Relaxed structures: HgZnSeSO8

One point defect at a time was put into HgZnSeSO8: O vacancy (site 3 of 6); O vacancy (site 6 of 6); H interstitial. The perfect cell has 24 atoms. Its lattice was held, and the atoms relaxed.

A neutral O vacancy (site 3 of 6) in HgZnSeSO8 (Pm), 24-atom cell, relaxed in PBEsol (VASP):
23
Lattice="-4.5968 0 -4.6279 5.1037 0 -5.13 4.8503 -6.3675 -0.2511" pbc="T T T"
O 3.803 -3.184 -8.774
O 1.171 -1.289 -7.987
O 3.596 -6.336 -7.786
Se 6.853 -6.335 -7.601
Zn 0.698 -3.184 -7.073
O 4.403 -4.338 -5.971
O 4.403 -2.03 -5.971
O 6.752 -6.316 -5.94
O 2.242 -3.184 -5.716
O -0.589 -2.038 -5.743
O -2.948 -0.052 -5.437
Hg 9.217 -6.322 -5.251
S 3.658 -3.184 -5.337
S -1.468 -3.184 -5.143
Hg -0.483 -0.046 -4.749
O 3.78 -3.184 -3.876
O 5.768 -5.079 -3.359
O 1.021 -4.952 -3.132
O 1.021 -1.416 -3.132
O -1.508 -0.032 -2.656
Zn 0.282 -3.184 -2.465
Se 1.75 -0.033 -2.471
O 4.008 -4.329 -1.115

A neutral O vacancy (site 6 of 6) in HgZnSeSO8 (Pm), 24-atom cell, relaxed in PBEsol (VASP):
23
Lattice="-4.5968 0 -4.6279 5.1037 0 -5.13 4.8503 -6.3675 -0.2511" pbc="T T T"
O 1.135 -1.348 -8.19
Se 6.742 -6.269 -7.832
O 3.672 -6.237 -7.73
Zn 0.801 -3.029 -7.245
O 4.313 -4.412 -5.94
O 4.221 -2.112 -5.94
O 1.788 -0.098 -5.873
O -0.521 -2.124 -5.791
O 1.9 -6.35 -5.668
O 2.112 -3.32 -5.668
S 3.529 -3.313 -5.3
S -1.222 -3.25 -5.074
Hg 4.022 -0.105 -5.024
Hg -0.435 -0.08 -4.687
O 3.655 -3.281 -3.84
O -1.001 -3.179 -3.61
O 5.882 -4.897 -3.366
O 1.111 -1.209 -3.165
Se 6.664 -6.204 -2.674
O -1.539 -0.156 -2.681
Zn 0.457 -2.722 -2.121
O 4.039 -4.454 -1.032
O 1.926 -3.232 -0.756

A neutral H interstitial in HgZnSeSO8 (Pm), 24-atom cell, relaxed in PBEsol (VASP):
25
Lattice="-4.5968 0 -4.6279 5.1037 0 -5.13 4.8503 -6.3675 -0.2511" pbc="T T T"
O 3.843 -6.329 -8.112
O 1.277 -1.401 -7.946
Se 6.778 -6.351 -7.587
Zn 0.881 -3.25 -7.181
O 4.426 -2.387 -6.107
O 6.663 -6.275 -5.922
O 3.861 -4.691 -5.913
O -0.773 -1.735 -5.692
O 2.131 -3.014 -5.568
S 3.552 -3.336 -5.34
Hg 4.211 -0.003 -5.266
S -1.251 -3.027 -5.1
O -3.337 -0.264 -5.117
H -3.252 -1.247 -4.963
Hg 4.612 -6.343 -4.605
O 3.853 -3.273 -3.9
O -1.002 -3.102 -3.655
O 6.028 -5.09 -3.17
O 1.058 -4.957 -3.146
O 1.248 -1.331 -3.084
O -1.516 -0.038 -2.457
Zn 0.64 -3.127 -2.39
Se 2.145 -0.039 -2.366
O 4.1 -4.077 -1.222
O 1.885 -3.153 -0.703
